Relaxed structures: NaReO4

The amount of N in NaReO4 was varied, by putting it in place of one O atom in cells of 24 and 12 atoms. In each cell the atoms and the lattice relaxed.

N substituting for O in NaReO4 (I41/a), 6.25% N, spin-polarized, relaxed in r2SCAN (VASP):
24
Lattice="-2.6599 2.6787 -5.837 2.662 -2.6621 -5.8307 -5.3102 -5.3291 0.0094" pbc="T T T"
O -4.058 -4.556 -10.676
O -1.315 -0.738 -10.735
Na -2.655 -5.275 -8.782
Na -2.646 0.038 -8.731
O -4.561 -3.88 -7.757
O -0.686 -1.426 -7.741
N -3.326 -6.788 -6.838
O -1.898 -3.908 -6.798
O -3.364 -1.42 -6.819
O -1.875 1.366 -6.8
Na -5.322 -5.289 -5.823
Na -0.014 -5.306 -5.828
Re -2.652 -2.666 -5.829
Re -2.629 2.605 -5.803
O -3.912 -3.384 -4.858
O -1.433 -1.921 -4.828
O -1.47 0.774 -3.965
O -1.453 -4.592 -3.898
O -3.925 -0.717 -3.87
O -3.929 -6.052 -3.838
Re -2.669 -5.322 -2.882
Re -2.648 0.006 -2.929
O -1.877 -1.235 -1.973
O -3.38 -4.064 -1.898

N substituting for O in NaReO4 (I41/a), 6.25% N, spin-polarized, relaxed in PBEsol (VASP):
24
Lattice="-2.6651 2.7042 -5.808 2.7011 -2.6869 -5.8168 -5.3364 -5.3613 0.0251" pbc="T T T"
O -1.28 -0.759 -10.683
O -4.075 -4.569 -10.622
Na -2.642 -5.314 -8.731
Na -2.626 0.036 -8.7
O -4.565 -3.894 -7.706
O -0.665 -1.426 -7.701
N -3.328 -6.885 -6.841
O -1.888 -3.926 -6.77
O -3.358 -1.433 -6.798
O -1.862 1.377 -6.783
Na 0.013 -5.353 -5.794
Na -5.314 -5.334 -5.785
Re -2.649 -2.681 -5.797
Re -2.64 2.616 -5.791
O -3.916 -3.395 -4.822
O -1.432 -1.93 -4.787
O -1.473 0.797 -3.956
O -1.46 -4.623 -3.887
O -3.938 -6.087 -3.829
O -3.921 -0.711 -3.844
Re -2.675 -5.359 -2.863
Re -2.647 0.032 -2.903
O -3.389 -4.098 -1.871
O -1.874 -1.208 -1.933

N substituting for O in NaReO4 (I41/a), 12.5% N, spin-polarized, relaxed in r2SCAN (VASP):
12
Lattice="0.0131 -5.3233 0.0179 -5.3171 0.0136 0.0131 2.6646 2.6733 -5.8872" pbc="T T T"
Re -2.631 2.599 -5.835
O -1.417 -1.875 -4.862
O 1.343 1.896 -4.947
O -1.493 0.787 -3.988
O 1.375 -0.729 -3.847
Na 0.024 -2.615 -2.946
Re -2.663 0.04 -2.926
O -1.857 -1.166 -1.954
O -3.34 -4.028 -1.911
N -0.661 -4.119 -0.985
O -4.524 -1.301 -0.947
Na -2.657 -2.639 0.009

N substituting for O in NaReO4 (I41/a), 12.5% N, spin-polarized, relaxed in PBEsol (VASP):
12
Lattice="0.0723 -5.3589 0.0487 -5.3758 0.0728 0.0897 2.749 2.6958 -5.8952" pbc="T T T"
Na 0.061 0.066 -5.805
Re -2.626 2.646 -5.787
O 1.451 1.868 -4.899
O -1.364 -1.822 -4.793
O 1.502 -0.745 -3.86
O -1.436 0.862 -3.927
Na 0.144 -2.648 -2.93
Re -2.634 0.15 -2.859
O -3.323 -3.954 -1.859
O -1.852 -1.044 -1.825
N -0.646 -4.226 -0.994
O -4.578 -1.283 -0.878
